Relaxed structures: Pt3Ni4Cu

Hydrostatic pressure was applied to Pt3Ni4Cu. The atoms and the lattice relaxed at each pressure.

Pt3Ni4Cu (I4/mmm), spin-polarized, relaxed in rVV10 (our DFT code):
{"group": "I4/mmm", "cell": {"a": 3.82, "c": 14.557}, "sites": [["Cu", "2b", 0, 0, 0.5], ["Ni", "8g", 0, 0.5, 0.1226], ["Pt", "2a", 0, 0, 0], ["Pt", "4e", 0, 0, 0.2498]]}

Pt3Ni4Cu (I4/mmm), spin-polarized, relaxed in r2SCAN (our DFT code) (doubtful):
{"group": "I4/mmm", "cell": {"a": 3.757, "c": 14.328}, "sites": [["Cu", "2b", 0, 0, 0.5], ["Ni", "8g", 0, 0.5, 0.1231], ["Pt", "2a", 0, 0, 0], ["Pt", "4e", 0, 0, 0.2497]]}

Pt3Ni4Cu (I4/mmm), at 5 GPa, spin-polarized, relaxed in PBEsol (VASP) (doubtful):
{"group": "I4/mmm", "cell": {"a": 3.713, "c": 14.088}, "sites": [["Cu", "2b", 0, 0, 0.5], ["Ni", "8g", 0, 0.5, 0.1225], ["Pt", "2a", 0, 0, 0], ["Pt", "4e", 0, 0, 0.2496]]}

Pt3Ni4Cu (I4/mmm), at 5 GPa, spin-polarized, relaxed in rVV10 (our DFT code) (doubtful):
{"group": "I4/mmm", "cell": {"a": 3.793, "c": 14.411}, "sites": [["Cu", "2b", 0, 0, 0.5], ["Ni", "8g", 0, 0.5, 0.1224], ["Pt", "2a", 0, 0, 0], ["Pt", "4e", 0, 0, 0.2498]]}

Pt3Ni4Cu (I4/mmm), at 5 GPa, spin-polarized, relaxed in r2SCAN (our DFT code) (doubtful):
{"group": "I4/mmm", "cell": {"a": 3.733, "c": 14.207}, "sites": [["Cu", "2b", 0, 0, 0.5], ["Ni", "8g", 0, 0.5, 0.1228], ["Pt", "2a", 0, 0, 0], ["Pt", "4e", 0, 0, 0.2497]]}

Pt3Ni4Cu (I4/mmm), at 10 GPa, spin-polarized, relaxed in PBEsol (VASP) (doubtful):
{"group": "I4/mmm", "cell": {"a": 3.696, "c": 13.952}, "sites": [["Cu", "2b", 0, 0, 0.5], ["Ni", "8g", 0, 0.5, 0.1222], ["Pt", "2a", 0, 0, 0], ["Pt", "4e", 0, 0, 0.2494]]}

Pt3Ni4Cu (I4/mmm), at 10 GPa, spin-polarized, relaxed in rVV10 (our DFT code) (doubtful):
{"group": "I4/mmm", "cell": {"a": 3.77, "c": 14.274}, "sites": [["Cu", "2b", 0, 0, 0.5], ["Ni", "8g", 0, 0.5, 0.1222], ["Pt", "2a", 0, 0, 0], ["Pt", "4e", 0, 0, 0.2498]]}

Pt3Ni4Cu (I4/mmm), at 10 GPa, spin-polarized, relaxed in r2SCAN (our DFT code) (doubtful):
{"group": "I4/mmm", "cell": {"a": 3.711, "c": 14.099}, "sites": [["Cu", "2b", 0, 0, 0.5], ["Ni", "8g", 0, 0.5, 0.1227], ["Pt", "2a", 0, 0, 0], ["Pt", "4e", 0, 0, 0.2498]]}

Pt3Ni4Cu (I4/mmm), at 15 GPa, spin-polarized, relaxed in PBEsol (VASP):
{"group": "I4/mmm", "cell": {"a": 3.68, "c": 13.821}, "sites": [["Cu", "2b", 0, 0, 0.5], ["Ni", "8g", 0, 0.5, 0.1219], ["Pt", "2a", 0, 0, 0], ["Pt", "4e", 0, 0, 0.2492]]}

Pt3Ni4Cu (I4/mmm), at 15 GPa, spin-polarized, relaxed in rVV10 (our DFT code) (doubtful):
{"group": "I4/mmm", "cell": {"a": 3.75, "c": 14.142}, "sites": [["Cu", "2b", 0, 0, 0.5], ["Ni", "8g", 0, 0.5, 0.122], ["Pt", "2a", 0, 0, 0], ["Pt", "4e", 0, 0, 0.2497]]}

Pt3Ni4Cu (I4/mmm), at 15 GPa, spin-polarized, relaxed in r2SCAN (our DFT code) (doubtful):
{"group": "I4/mmm", "cell": {"a": 3.691, "c": 14.002}, "sites": [["Cu", "2b", 0, 0, 0.5], ["Ni", "8g", 0, 0.5, 0.1225], ["Pt", "2a", 0, 0, 0], ["Pt", "4e", 0, 0, 0.2498]]}
